Relaxed structures: Li2TaNbS6

In Li2TaNbS6, every Ta atom was replaced by P, V, Sb or Bi. Each began in the structure of Li2TaNbS6, and the atoms and the lattice relaxed within its symmetry.

Li2BiNbS6 (R3), held on the lattice of Li2TaNbS6, relaxed in PBE (GPAW):
{"group": "R3", "cell": {"a": 6.323, "c": 16.915}, "sites": [["Bi", "3a", 0, 0, 0.0036], ["Li", "3a", 0, 0, 0.3007], ["Li", "3a", 0, 0, 0.8056], ["Nb", "3a", 0, 0, 0.4976], ["S", "9b", 0.0032, 0.667, 0.2255], ["S", "9b", 0.0168, 0.3846, 0.0641]]}
